Relaxed structures: HfZrN2

The amount of C in HfZrN2 was varied, by putting it in place of one N atom (next to 2 Hf and 4 Zr) in cells of 32, 16 and 8 atoms. In each cell the atoms and the lattice relaxed.

HfZrN2 (C2/m), relaxed in r2SCAN (VASP):
{"group": "C2/m", "cell": {"a": 10.655, "b": 3.21, "c": 5.599, "beta": 100.21}, "sites": [["Hf", "4i", 0.1237, 0.5, 0.8716], ["N", "2a", 0, 0, 0], ["N", "2d", 0, 0.5, 0.5], ["N", "4i", 0.2484, 0, 0.7659], ["Zr", "4i", 0.1284, 0, 0.379]]}

C substituting for N (next to 2 Hf and 4 Zr) in HfZrN2 (C2/m), 6.25% C, relaxed in r2SCAN (VASP):
{"group": "P-1", "cell": {"a": 7.192, "b": 7.213, "c": 8.534, "alpha": 75.05, "beta": 65.2, "gamma": 72.7}, "sites": [["C", "1d", 0.5, 0, 0], ["Hf", "2i", 0.0318, 0.2212, 0.4061], ["Hf", "2i", 0.2211, 0.527, 0.8439], ["Hf", "2i", 0.283, 0.9694, 0.6574], ["Hf", "2i", 0.468, 0.2772, 0.0924], ["N", "1g", 0, 0.5, 0.5], ["N", "2i", 0.0514, 0.9436, 0.3218], ["N", "2i", 0.1215, 0.3771, 0.1259], ["N", "2i", 0.1953, 0.8062, 0.929], ["N", "2i", 0.2465, 0.2504, 0.7494], ["N", "2i", 0.3006, 0.6945, 0.5728], ["N", "2i", 0.3737, 0.1265, 0.3771], ["N", "2i", 0.4468, 0.5561, 0.1794], ["Zr", "2i", 0.0983, 0.6596, 0.2188], ["Zr", "2i", 0.1596, 0.0894, 0.0311], ["Zr", "2i", 0.3471, 0.4112, 0.4687], ["Zr", "2i", 0.4063, 0.8414, 0.2803]]}

C substituting for N (next to 2 Hf and 4 Zr) in HfZrN2 (C2/m), 6.25% C, relaxed in PBEsol (VASP):
{"group": "P-1", "cell": {"a": 7.152, "b": 7.167, "c": 8.48, "alpha": 75.14, "beta": 65.14, "gamma": 72.65}, "sites": [["C", "1d", 0.5, 0, 0], ["Hf", "2i", 0.0321, 0.221, 0.4058], ["Hf", "2i", 0.2197, 0.5279, 0.8443], ["Hf", "2i", 0.2828, 0.9695, 0.6569], ["Hf", "2i", 0.4675, 0.2786, 0.0931], ["N", "1g", 0, 0.5, 0.5], ["N", "2i", 0.0537, 0.9423, 0.32], ["N", "2i", 0.1224, 0.3763, 0.1257], ["N", "2i", 0.1948, 0.8071, 0.9305], ["N", "2i", 0.2481, 0.2503, 0.7494], ["N", "2i", 0.3036, 0.692, 0.5708], ["N", "2i", 0.3741, 0.1261, 0.3765], ["N", "2i", 0.4449, 0.5582, 0.1814], ["Zr", "2i", 0.0965, 0.6588, 0.2187], ["Zr", "2i", 0.1581, 0.0907, 0.0309], ["Zr", "2i", 0.3453, 0.4093, 0.4687], ["Zr", "2i", 0.406, 0.8426, 0.2807]]}

C substituting for N (next to 2 Hf and 4 Zr) in HfZrN2 (C2/m), 12.5% C, relaxed in r2SCAN (VASP):
16
Lattice="-5.3386 1.6141 0.0075 0 6.4565 -0.0004 0.9785 -3.2279 -5.5282" pbc="T T T"
Hf -0.461 -1.613 -4.808
Hf -0.461 1.613 -4.825
N -1.9 0.012 -4.228
N -1.891 3.216 -4.213
Zr -3.399 1.597 -3.435
Zr -3.384 4.861 -3.43
C 0.489 -1.614 -2.764
N 0.489 1.614 -2.764
Zr -0.976 -0.018 -2.091
Zr -0.961 3.246 -2.086
N -2.47 1.626 -1.308
N -2.46 4.831 -1.293
Hf -3.899 3.229 -0.696
Hf -3.899 6.456 -0.713
N 0 0 0
N 0 3.228 0

C substituting for N (next to 2 Hf and 4 Zr) in HfZrN2 (C2/m), 12.5% C, relaxed in PBEsol (VASP):
16
Lattice="-5.3083 1.6053 0.0063 -0.0008 6.4187 -0.0007 0.9722 -3.2089 -5.4887" pbc="T T T"
Hf -0.461 -1.604 -4.784
Hf -0.459 1.604 -4.793
N -1.896 0.008 -4.182
N -1.884 3.202 -4.171
Zr -3.376 1.596 -3.416
Zr -3.366 4.825 -3.412
C 0.486 -1.604 -2.744
N 0.486 1.605 -2.745
Zr -0.971 -0.01 -2.071
Zr -0.961 3.219 -2.067
N -2.453 1.614 -1.312
N -2.441 4.807 -1.301
Hf -3.877 3.211 -0.69
Hf -3.876 6.419 -0.699
N 0 0 0
N 0 3.209 0

C substituting for N (next to 2 Hf and 4 Zr) in HfZrN2 (C2/m), 25% C, relaxed in r2SCAN (VASP):
8
Lattice="0 -3.2375 0 -5.3643 1.6187 0.0029 0.9783 0 -5.5449" pbc="T T T"
Hf -0.468 -1.619 -4.827
N -1.9 0 -4.235
Zr -3.422 -1.619 -3.448
C 0.489 -1.619 -2.772
Zr -0.964 0 -2.094
N -2.486 -1.619 -1.307
Hf -3.918 0 -0.715
N 0 0 0

C substituting for N (next to 2 Hf and 4 Zr) in HfZrN2 (C2/m), 25% C, relaxed in PBEsol (VASP):
8
Lattice="0 -3.2189 0 -5.3323 1.6094 0.0016 0.9711 0 -5.5037" pbc="T T T"
Hf -0.466 -1.609 -4.8
N -1.894 0 -4.19
Zr -3.396 -1.609 -3.428
C 0.486 -1.609 -2.752
Zr -0.965 0 -2.075
N -2.467 -1.609 -1.312
Hf -3.895 0 -0.702
N 0 0 0
